Orthorhombic AgPt3Cu2Al3 from first principles

This crystal was built from IrPt3Cu2Al3 (Pmm2; itself made from Al2Cu by substitution) by replacing Ir by Ag.

r2SCAN: meta-GGA DFT (VASP), gave the structure
HSE06: hybrid DFT (VASP), at the r2SCAN geometry
MACE-MPA-0: machine-learned potential, relaxed for itself

Computing times, on virtual CPUs of a shared Intel Xeon server
Method | k-points | One run
r2SCAN (VASP) | 8×8×4 | 3.8 min on 8 CPUs
TM (VASP) | 8×8×4 | 5 min on 6 CPUs
SCAN (VASP) | 8×8×4 | 7.3 min on 6 CPUs
HSE06 (VASP) | 8×8×4 | 37 min on 16 CPUs
MACE-MPA-0 | n/a | under 1 s on 1 CPU
One run is the wall time to compute the 9-atom cell from scratch, at fixed geometry with those k-points, plus any analysis of its bands, orbitals and charges, which differs between methods. HSE06 (VASP) takes its exact exchange from every second k-point along each axis.

A machine-learned potential finds that this structure, once disturbed, distorts and gains at least 366 meV per atom. HSE06 tends to make a metal's bands too wide and its moments too large, so a GGA is often nearer to measurement. The density of states is a broadened average over interpolated bands, and can be 20% or more from the value at the Fermi level itself.

The crystal is orthorhombic, Pmm2 (No. 25), with a = 4.090 Å, b = 4.096 Å, c = 8.920 Å. Its sites are Al 1c (1/2, 0, 0.467), 1b (0, 1/2, 0.474), 1c (1/2, 0, 0.861); Cu 1a (0, 0, 0.009), 1a (0, 0, 0.338); Ag 1a (0, 0, 0.652); Pt 1c (1/2, 0, 0.171), 1b (0, 1/2, 0.178), 1b (0, 1/2, 0.852).

Formation energy (eV/atom): r2SCAN gives −0.040, MACE-MPA-0 gives −0.025
Volume per atom (Å³): r2SCAN gives 16.60, MACE-MPA-0 gives 17.22
Density of states at E_F (states/eV per atom): r2SCAN gives 0.39, HSE06 gives 0.30

It has no band gap in r2SCAN. It has none in HSE06 either.

At 0 K, MACE-MPA-0 finds it unstable, with imaginary vibration at the zone centre (down to 162i cm⁻¹).